Computed properties of Nb3FeNi (Fmmm)

This crystal was derived from Zr3FeCu (C2/m) by replacing Zr by Nb, then replacing Cu by Ni.

r2SCAN: meta-GGA DFT (VASP), gave the structure
PBEsol: plane-wave DFT (Quantum ESPRESSO), relaxed for itself
SevenNet-l3i5: machine-learned potential, relaxed for itself
GAM: plane-wave DFT (VASP), at the r2SCAN geometry

Computing times, on virtual CPUs of a shared Intel Xeon server
Method | k-points | One run
r2SCAN (VASP) | 7×7×7 | not given
r2SCAN (GPAW) | 7×7×7 | 13 min on 8 CPUs
PBEsol (Quantum ESPRESSO) | 7×7×7 | not given
GAM (VASP) | 7×7×7 | not given
SevenNet-l3i5 | n/a | under 1 s on 1 CPU
One run is the wall time to compute the 10-atom cell from scratch, at fixed geometry with those k-points, plus any analysis of its bands, orbitals and charges, which differs between methods.

The properties listed below are for a state with no moment on Fe or Ni. GAM is a nonseparable gradient functional of the Minnesota family, made for molecules, including those with transition metals. The density of states is a broadened average over interpolated bands, and can be 20% or more from the value at the Fermi level itself. The k-mesh alone can make changes of about 3% in the density of states, so its trend here is hardly resolved.

The crystal is orthorhombic (Fmmm). Its primitive cell in POSCAR format:
Nb3FeNi
1.0
2.2826 -4.4735 0
5.022 -0.0424 0
-3.6523 2.258 6.9714
Fe Ni Nb
2 2 6
Direct
0.75 0.25 0
0.25 0.75 0
0.7116 0.2884 0.5
0.2884 0.7116 0.5
0.0572 0.0572 0.2814
0.9428 0.9428 0.7186
0.2758 0.2758 0.7186
0.7242 0.7242 0.2814
0.3111 0.3111 0.1222
0.6889 0.6889 0.8778

Method | Formation energy (eV/atom) | Volume per atom (Å³) | Density of states within 0.4 eV of E_F (states/eV per atom)
r2SCAN | 0.144 | 15.59 | 1.09
PBEsol | 0.037 | 15.20 | 1.16
SevenNet-l3i5 | −0.001 | 15.57 | n/a
GAM | n/a | n/a | 1.21

It has no band gap in r2SCAN, and the states at the Fermi level are mainly Nb d, Fe d and Ni d.

At 0 K, SevenNet-l3i5 finds it unstable, with imaginary vibration at the zone centre (down to 41i cm⁻¹). In r2SCAN it is unstable against its elements.